Relaxed structures: TaV2

In TaV2, every V atom was replaced by Be, Ti, Co or Nb. Each began in the structure of TaV2, and the atoms and the lattice relaxed within its symmetry.

TaV2 (Fd-3m), relaxed in WC (Quantum ESPRESSO):
{"group": "Fd-3m", "origin": 2, "cell": {"a": 7.063}, "sites": [["Ta", "8b", 0.125, 0.125, 0.625], ["V", "16c", 0, 0, 0]]}

TaBe2 (Fd-3m), relaxed in PBEsol (VASP):
{"group": "Fd-3m", "origin": 2, "cell": {"a": 6.476}, "sites": [["Be", "16c", 0, 0, 0], ["Ta", "8b", 0.125, 0.125, 0.625]]}

TaNb2 (Fd-3m), relaxed in WC (Quantum ESPRESSO):
{"group": "Fd-3m", "origin": 2, "cell": {"a": 7.589}, "sites": [["Nb", "16c", 0, 0, 0], ["Ta", "8b", 0.125, 0.125, 0.625]]}

TaTi2 (Fd-3m), held on the lattice of TaV2, spin-polarized, relaxed in PBEsol (VASP):
{"group": "Fd-3m", "origin": 2, "cell": {"a": 7.052}, "sites": [["Ta", "8b", 0.125, 0.125, 0.625], ["Ti", "16c", 0, 0, 0]]}
